Relaxed structures: LaSi

The outermost plane of La on both faces of a (001) film of LaSi was replaced by Sr, Y or Zr. The film has 16 atoms in its cell. They relaxed, at the in-plane lattice that an earlier step gave it.

A (001) film of LaSi, about 12 Å thick, relaxed in PBEsol (Quantum ESPRESSO):
16
Lattice="8.3558 0 0 0 3.9615 0 0 0 23.3746" pbc="T T F"
La 2.444 2.971 6.556
Si 0.259 0.99 6.742
La 5.728 0.99 7.764
Si 8.109 2.971 8.115
Si 3.953 2.971 9.345
La 1.524 0.99 9.617
Si 4.516 0.99 10.749
La 6.89 2.971 10.928
La 2.712 2.971 12.446
Si 0.338 0.99 12.626
La 5.702 0.99 13.758
Si 8.131 2.971 14.029
Si 3.932 2.971 15.259
La 1.55 0.99 15.61
Si 4.437 0.99 16.632
La 6.621 2.971 16.818

A (001) film of LaSi, about 12 Å thick, with Sr for the outermost La, relaxed in PBEsol (Quantum ESPRESSO):
16
Lattice="8.3558 0 0 0 3.9615 0 0 0 23.2542" pbc="T T F"
Sr 2.45 2.971 6.199
Si 0.167 0.99 6.689
La 5.726 0.99 7.733
Si 8.1 2.971 8.046
Si 3.991 2.971 9.367
La 1.559 0.99 9.5
Si 4.53 0.99 10.745
La 6.901 2.971 10.861
La 2.723 2.971 12.393
Si 0.352 0.99 12.509
La 5.737 0.99 13.754
Si 8.169 2.971 13.887
Si 3.922 2.971 15.208
La 1.548 0.99 15.521
Si 4.345 0.99 16.565
Sr 6.628 2.971 17.055

A (001) film of LaSi, about 12 Å thick, with Y for the outermost La, relaxed in PBEsol (Quantum ESPRESSO):
16
Lattice="8.3558 0 0 0 3.9615 0 0 0 23.2542" pbc="T T F"
Si 0.305 0.99 6.684
Y 2.396 2.971 6.712
La 5.718 0.99 7.66
Si 8.107 2.971 8.051
Si 3.962 2.971 9.274
La 1.522 0.99 9.582
Si 4.521 0.99 10.673
La 6.892 2.971 10.868
La 2.714 2.971 12.386
Si 0.343 0.99 12.581
La 5.7 0.99 13.672
Si 8.139 2.971 13.98
Si 3.93 2.971 15.203
La 1.54 0.99 15.595
Y 6.573 2.971 16.543
Si 4.482 0.99 16.57

A (001) film of LaSi, about 12 Å thick, with Zr for the outermost La, relaxed in PBEsol (Quantum ESPRESSO):
16
Lattice="8.3558 0 0 0 3.9615 0 0 0 23.2542" pbc="T T F"
Si 0.446 0.99 6.705
Zr 2.331 2.971 7.014
La 5.665 0.99 7.643
Si 8.098 2.971 8.024
Si 3.946 2.971 9.258
La 1.538 0.99 9.61
Si 4.522 0.99 10.654
La 6.877 2.971 10.842
La 2.699 2.971 12.412
Si 0.344 0.99 12.6
La 5.716 0.99 13.644
Si 8.124 2.971 13.996
Si 3.921 2.971 15.23
La 1.487 0.99 15.611
Zr 6.508 2.971 16.241
Si 4.624 0.99 16.55
